Relaxed structures: C36H22Br3N10

Hydrostatic pressure was applied to C36H22Br3N10. The atoms and the lattice relaxed at each pressure.

C36H22Br3N10 (P-1), spin-polarized, relaxed in r2SCAN+D3(BJ) (our DFT code):
{"group": "P-1", "cell": {"a": 7.06, "b": 7.646, "c": 17.163, "alpha": 83.15, "beta": 83.09, "gamma": 66.56}, "sites": [["Br", "1f", 0.5, 0, 0.5], ["Br", "2i", 0.0536, 0.2232, 0.4359], ["C", "2i", 0.1062, 0.3861, 0.7763], ["C", "2i", 0.1602, 0.4335, 0.8449], ["C", "2i", 0.1661, 0.9407, 0.6601], ["C", "2i", 0.168, 0.6152, 0.8418], ["C", "2i", 0.1963, 0.122, 0.9135], ["C", "2i", 0.2016, 0.3063, 0.913], ["C", "2i", 0.2141, 0.6489, 0.5989], ["C", "2i", 0.2341, 0.9992, 0.9794], ["C", "2i", 0.2476, 0.3591, 0.9831], ["C", "2i", 0.2773, 0.0527, 0.0499], ["C", "2i", 0.284, 0.237, 0.0491], ["C", "2i", 0.3138, 0.7435, 0.1215], ["C", "2i", 0.3145, 0.9281, 0.1185], ["C", "2i", 0.3317, 0.4622, 0.5818], ["C", "2i", 0.3526, 0.9827, 0.1888], ["C", "2i", 0.3969, 0.5316, 0.3486], ["C", "2i", 0.4729, 0.6296, 0.3913], ["C", "2i", 0.4812, 0.6543, 0.6666], ["H", "2i", 0.0216, 0.9489, 0.693], ["H", "2i", 0.1371, 0.0309, 0.6054], ["H", "2i", 0.1649, 0.077, 0.8608], ["H", "2i", 0.2311, 0.8592, 0.9781], ["H", "2i", 0.244, 0.5959, 0.3273], ["H", "2i", 0.2547, 0.4977, 0.9839], ["H", "2i", 0.2565, 0.9834, 0.6948], ["H", "2i", 0.2702, 0.3883, 0.5484], ["H", "2i", 0.3186, 0.281, 0.1015], ["H", "2i", 0.3839, 0.7768, 0.4042], ["H", "2i", 0.4696, 0.2597, 0.3014], ["N", "2i", 0.0612, 0.3468, 0.7201], ["N", "2i", 0.1737, 0.7654, 0.8387], ["N", "2i", 0.2884, 0.7419, 0.6416], ["N", "2i", 0.3161, 0.5905, 0.1241], ["N", "2i", 0.3841, 0.0285, 0.2464]]}

C36H22Br3N10 (P-1), spin-polarized, relaxed in rVV10 (our DFT code) (doubtful):
{"group": "P-1", "cell": {"a": 7.086, "b": 7.599, "c": 17.29, "alpha": 82.94, "beta": 83.16, "gamma": 65.37}, "sites": [["Br", "1f", 0.5, 0, 0.5], ["Br", "2i", 0.0562, 0.2217, 0.4371], ["C", "2i", 0.1089, 0.3996, 0.7759], ["C", "2i", 0.1602, 0.9493, 0.6587], ["C", "2i", 0.1609, 0.4493, 0.8443], ["C", "2i", 0.1718, 0.6319, 0.84], ["C", "2i", 0.1937, 0.1352, 0.9146], ["C", "2i", 0.2002, 0.3215, 0.9131], ["C", "2i", 0.2178, 0.6487, 0.5986], ["C", "2i", 0.2304, 0.0111, 0.9809], ["C", "2i", 0.2471, 0.3741, 0.9829], ["C", "2i", 0.2735, 0.0651, 0.0513], ["C", "2i", 0.283, 0.2505, 0.0495], ["C", "2i", 0.3062, 0.7534, 0.1247], ["C", "2i", 0.3065, 0.9407, 0.1207], ["C", "2i", 0.3415, 0.458, 0.5823], ["C", "2i", 0.3435, 0.9962, 0.1909], ["C", "2i", 0.3871, 0.5329, 0.3486], ["C", "2i", 0.4601, 0.6345, 0.3907], ["C", "2i", 0.4852, 0.6572, 0.6661], ["H", "2i", 0.0143, 0.9577, 0.6908], ["H", "2i", 0.1303, 0.0409, 0.6036], ["H", "2i", 0.1628, 0.089, 0.8621], ["H", "2i", 0.2262, 0.8696, 0.9802], ["H", "2i", 0.232, 0.597, 0.3274], ["H", "2i", 0.2476, 0.9943, 0.6939], ["H", "2i", 0.2566, 0.5136, 0.9831], ["H", "2i", 0.2829, 0.3809, 0.5492], ["H", "2i", 0.319, 0.2948, 0.1015], ["H", "2i", 0.3663, 0.785, 0.4032], ["H", "2i", 0.4679, 0.2541, 0.3023], ["N", "2i", 0.0668, 0.3572, 0.7197], ["N", "2i", 0.1802, 0.7833, 0.8356], ["N", "2i", 0.2892, 0.7454, 0.641], ["N", "2i", 0.3101, 0.5972, 0.1287], ["N", "2i", 0.3738, 0.042, 0.2487]]}

C36H22Br3N10 (P-1), spin-polarized, relaxed in HSE06+D3(BJ) (our DFT code):
{"group": "P-1", "cell": {"a": 7.087, "b": 7.631, "c": 17.248, "alpha": 83.42, "beta": 84.08, "gamma": 66.79}, "sites": [["Br", "1f", 0.5, 0, 0.5], ["Br", "2i", 0.0528, 0.2249, 0.4365], ["C", "2i", 0.103, 0.3839, 0.7769], ["C", "2i", 0.1585, 0.4318, 0.8452], ["C", "2i", 0.1652, 0.6144, 0.842], ["C", "2i", 0.1671, 0.9402, 0.6582], ["C", "2i", 0.1972, 0.1206, 0.9137], ["C", "2i", 0.2022, 0.3055, 0.9126], ["C", "2i", 0.2129, 0.6488, 0.5983], ["C", "2i", 0.2362, 0.999, 0.9792], ["C", "2i", 0.2495, 0.359, 0.9823], ["C", "2i", 0.2808, 0.0534, 0.0493], ["C", "2i", 0.2874, 0.2382, 0.0479], ["C", "2i", 0.3165, 0.7458, 0.1207], ["C", "2i", 0.3181, 0.9307, 0.1174], ["C", "2i", 0.3294, 0.4625, 0.5819], ["C", "2i", 0.3542, 0.9876, 0.1876], ["C", "2i", 0.3988, 0.5286, 0.3494], ["C", "2i", 0.4755, 0.6277, 0.3913], ["C", "2i", 0.4798, 0.6569, 0.6651], ["H", "2i", 0.024, 0.9481, 0.6903], ["H", "2i", 0.1373, 0.0308, 0.6038], ["H", "2i", 0.1643, 0.0744, 0.8615], ["H", "2i", 0.2325, 0.859, 0.9782], ["H", "2i", 0.246, 0.5917, 0.3281], ["H", "2i", 0.2562, 0.498, 0.9828], ["H", "2i", 0.2566, 0.984, 0.6932], ["H", "2i", 0.2678, 0.3873, 0.5489], ["H", "2i", 0.3225, 0.2837, 0.0998], ["H", "2i", 0.3872, 0.7748, 0.404], ["H", "2i", 0.4702, 0.2564, 0.3033], ["N", "2i", 0.0571, 0.3454, 0.7209], ["N", "2i", 0.1697, 0.7647, 0.8387], ["N", "2i", 0.2882, 0.7425, 0.6402], ["N", "2i", 0.3177, 0.5936, 0.1235], ["N", "2i", 0.3833, 0.0353, 0.2448]]}

C36H22Br3N10 (P-1), at 0.5 GPa, spin-polarized, relaxed in r2SCAN+D3(BJ) (our DFT code) (doubtful: two programs disagree under rVV10):
{"group": "P-1", "cell": {"a": 7.047, "b": 7.545, "c": 17.117, "alpha": 82.5, "beta": 81.98, "gamma": 63.37}, "sites": [["Br", "1f", 0.5, 0, 0.5], ["Br", "2i", 0.0477, 0.2238, 0.4365], ["C", "2i", 0.1143, 0.4162, 0.7771], ["C", "2i", 0.1564, 0.9524, 0.6579], ["C", "2i", 0.1675, 0.4633, 0.8453], ["C", "2i", 0.1832, 0.6435, 0.8406], ["C", "2i", 0.1921, 0.1503, 0.9161], ["C", "2i", 0.2044, 0.3341, 0.9145], ["C", "2i", 0.227, 0.6462, 0.5985], ["C", "2i", 0.2271, 0.0241, 0.9826], ["C", "2i", 0.2543, 0.3826, 0.9841], ["C", "2i", 0.2742, 0.0739, 0.0527], ["C", "2i", 0.2889, 0.2568, 0.0508], ["C", "2i", 0.3006, 0.7619, 0.1265], ["C", "2i", 0.3066, 0.9469, 0.1221], ["C", "2i", 0.3476, 0.9979, 0.1922], ["C", "2i", 0.3574, 0.4514, 0.5824], ["C", "2i", 0.3739, 0.5396, 0.3489], ["C", "2i", 0.4419, 0.6433, 0.3906], ["C", "2i", 0.4912, 0.6546, 0.6654], ["H", "2i", 0.0098, 0.9615, 0.6915], ["H", "2i", 0.123, 0.0438, 0.6024], ["H", "2i", 0.1592, 0.1081, 0.8635], ["H", "2i", 0.2174, 0.6046, 0.3276], ["H", "2i", 0.2193, 0.8843, 0.9822], ["H", "2i", 0.2422, 0.9992, 0.6919], ["H", "2i", 0.2667, 0.5206, 0.9839], ["H", "2i", 0.3022, 0.373, 0.5497], ["H", "2i", 0.3274, 0.297, 0.1028], ["H", "2i", 0.3425, 0.797, 0.4028], ["H", "2i", 0.4661, 0.255, 0.3033], ["N", "2i", 0.0714, 0.3745, 0.7214], ["N", "2i", 0.1949, 0.7931, 0.8364], ["N", "2i", 0.2932, 0.7448, 0.6405], ["N", "2i", 0.2999, 0.6077, 0.1307], ["N", "2i", 0.3807, 0.0396, 0.25]]}

C36H22Br3N10 (P-1), at 0.5 GPa, spin-polarized, relaxed in rVV10 (our DFT code) (doubtful: two programs disagree under rVV10):
{"group": "P-1", "cell": {"a": 6.93, "b": 7.459, "c": 17.504, "alpha": 81.49, "beta": 82.48, "gamma": 64.09}, "sites": [["Br", "1f", 0.5, 0, 0.5], ["Br", "2i", 0.0434, 0.2286, 0.4386], ["C", "2i", 0.1314, 0.4184, 0.7792], ["C", "2i", 0.1635, 0.9469, 0.6582], ["C", "2i", 0.1778, 0.4719, 0.8466], ["C", "2i", 0.1948, 0.157, 0.9201], ["C", "2i", 0.1961, 0.6548, 0.8405], ["C", "2i", 0.2101, 0.3433, 0.9165], ["C", "2i", 0.2254, 0.0309, 0.9872], ["C", "2i", 0.2378, 0.6396, 0.5984], ["C", "2i", 0.2594, 0.3941, 0.9849], ["C", "2i", 0.2704, 0.0834, 0.0561], ["C", "2i", 0.2894, 0.2684, 0.0523], ["C", "2i", 0.2913, 0.7682, 0.1326], ["C", "2i", 0.2972, 0.9571, 0.1262], ["C", "2i", 0.3308, 0.0131, 0.1955], ["C", "2i", 0.3575, 0.5483, 0.3463], ["C", "2i", 0.3718, 0.4446, 0.5825], ["C", "2i", 0.4248, 0.6513, 0.3894], ["C", "2i", 0.4956, 0.3538, 0.332], ["H", "2i", 0.013, 0.9529, 0.689], ["H", "2i", 0.1328, 0.0426, 0.6032], ["H", "2i", 0.1636, 0.1119, 0.8684], ["H", "2i", 0.1988, 0.6138, 0.3241], ["H", "2i", 0.215, 0.8891, 0.9882], ["H", "2i", 0.248, 0.9937, 0.6937], ["H", "2i", 0.2752, 0.5338, 0.9833], ["H", "2i", 0.3172, 0.3661, 0.5489], ["H", "2i", 0.3228, 0.8053, 0.4016], ["H", "2i", 0.3276, 0.3107, 0.1033], ["H", "2i", 0.4527, 0.2638, 0.3], ["N", "2i", 0.0954, 0.369, 0.7244], ["N", "2i", 0.2086, 0.8075, 0.8356], ["N", "2i", 0.292, 0.6097, 0.1395], ["N", "2i", 0.3035, 0.7377, 0.6416], ["N", "2i", 0.3553, 0.0587, 0.2533]]}

C36H22Br3N10 (P-1), at 0.5 GPa, spin-polarized, relaxed in HSE06+D3(BJ) (VASP):
{"group": "P-1", "cell": {"a": 7.055, "b": 7.518, "c": 17.111, "alpha": 82.77, "beta": 82.47, "gamma": 63.38}, "sites": [["Br", "1f", 0.5, 0, 0.5], ["Br", "2i", 0.0472, 0.2265, 0.4376], ["C", "2i", 0.1118, 0.4131, 0.7771], ["C", "2i", 0.1547, 0.953, 0.6555], ["C", "2i", 0.1654, 0.4614, 0.8453], ["C", "2i", 0.1808, 0.6426, 0.8403], ["C", "2i", 0.1927, 0.1479, 0.9162], ["C", "2i", 0.2041, 0.3329, 0.9141], ["C", "2i", 0.2256, 0.6451, 0.5975], ["C", "2i", 0.229, 0.0225, 0.9826], ["C", "2i", 0.2545, 0.3826, 0.9837], ["C", "2i", 0.2767, 0.0733, 0.0526], ["C", "2i", 0.2905, 0.2576, 0.0503], ["C", "2i", 0.3039, 0.7618, 0.1263], ["C", "2i", 0.3095, 0.9478, 0.1218], ["C", "2i", 0.3477, 0.0017, 0.1921], ["C", "2i", 0.3563, 0.4495, 0.5824], ["C", "2i", 0.375, 0.5372, 0.35], ["C", "2i", 0.4429, 0.6433, 0.3907], ["C", "2i", 0.4892, 0.6576, 0.6635], ["H", "2i", 0.0081, 0.9623, 0.6884], ["H", "2i", 0.1216, 0.0445, 0.5999], ["H", "2i", 0.159, 0.1043, 0.8638], ["H", "2i", 0.2183, 0.6007, 0.3289], ["H", "2i", 0.2211, 0.8821, 0.9825], ["H", "2i", 0.2386, 0.0018, 0.6899], ["H", "2i", 0.2662, 0.5214, 0.9834], ["H", "2i", 0.3021, 0.3685, 0.5502], ["H", "2i", 0.329, 0.2994, 0.1022], ["H", "2i", 0.3432, 0.7978, 0.4023], ["H", "2i", 0.468, 0.2502, 0.3058], ["N", "2i", 0.0689, 0.3711, 0.7213], ["N", "2i", 0.192, 0.7928, 0.8355], ["N", "2i", 0.2918, 0.7456, 0.6387], ["N", "2i", 0.3032, 0.6072, 0.1305], ["N", "2i", 0.3775, 0.0467, 0.2499]]}
